Relaxed structures: ScNi2

In ScNi2, every Ni atom was replaced by Al or Pt. Each began in the structure of ScNi2, and the atoms and the lattice relaxed within its symmetry.

ScNi2 (Fd-3m), relaxed in PBEsol (VASP):
{"group": "Fd-3m", "origin": 2, "cell": {"a": 6.813}, "sites": [["Ni", "16d", 0, 0, 0.5], ["Sc", "8a", 0.125, 0.125, 0.125]]}

ScNi2 (Fd-3m), relaxed in LDA (Quantum ESPRESSO):
{"group": "Fd-3m", "origin": 2, "cell": {"a": 6.728}, "sites": [["Ni", "16d", 0, 0, 0.5], ["Sc", "8a", 0.125, 0.125, 0.125]]}

ScAl2 (Fd-3m), relaxed in LDA (Quantum ESPRESSO):
{"group": "Fd-3m", "origin": 2, "cell": {"a": 7.446}, "sites": [["Al", "16d", 0, 0, 0.5], ["Sc", "8a", 0.125, 0.125, 0.125]]}

ScPt2 (Fd-3m), unstable to distortion according to a learned potential, relaxed in LDA (Quantum ESPRESSO):
{"group": "Fd-3m", "origin": 2, "cell": {"a": 7.366}, "sites": [["Pt", "16d", 0, 0, 0.5], ["Sc", "8a", 0.125, 0.125, 0.125]]}

ScPt2 (Fd-3m), held on the lattice of ScNi2, relaxed in PBEsol (VASP):
{"group": "Fd-3m", "origin": 2, "cell": {"a": 6.813}, "sites": [["Pt", "16d", 0, 0, 0.5], ["Sc", "8a", 0.125, 0.125, 0.125]]}

ScPt2 (Fd-3m), held on the lattice of ScNi2, relaxed in LDA (Quantum ESPRESSO):
{"group": "Fd-3m", "origin": 2, "cell": {"a": 6.728}, "sites": [["Pt", "16d", 0, 0, 0.5], ["Sc", "8a", 0.125, 0.125, 0.125]]}
